Relaxed structures: LaS

Hydrostatic pressure was applied to LaS. The atoms and the lattice relaxed at each pressure.

LaS (Fm-3m), relaxed in rSCAN (GPAW):
{"group": "Fm-3m", "cell": {"a": 5.884}, "sites": [["La", "4a", 0, 0, 0], ["S", "4b", 0, 0, 0.5]]}

LaS (Fm-3m), at 0.5 GPa, relaxed in PBEsol (VASP):
{"group": "Fm-3m", "cell": {"a": 5.793}, "sites": [["La", "4a", 0, 0, 0], ["S", "4b", 0, 0, 0.5]]}

LaS (Fm-3m), at 0.5 GPa, relaxed in rSCAN (GPAW):
{"group": "Fm-3m", "cell": {"a": 5.872}, "sites": [["La", "4a", 0, 0, 0], ["S", "4b", 0, 0, 0.5]]}

LaS (Fm-3m), at 1 GPa, relaxed in PBEsol (VASP):
{"group": "Fm-3m", "cell": {"a": 5.783}, "sites": [["La", "4a", 0, 0, 0], ["S", "4b", 0, 0, 0.5]]}

LaS (Fm-3m), at 1 GPa, relaxed in rSCAN (GPAW):
{"group": "Fm-3m", "cell": {"a": 5.861}, "sites": [["La", "4a", 0, 0, 0], ["S", "4b", 0, 0, 0.5]]}

LaS (Fm-3m), at 1.5 GPa, relaxed in rSCAN (GPAW):
{"group": "Fm-3m", "cell": {"a": 5.851}, "sites": [["La", "4a", 0, 0, 0], ["S", "4b", 0, 0, 0.5]]}
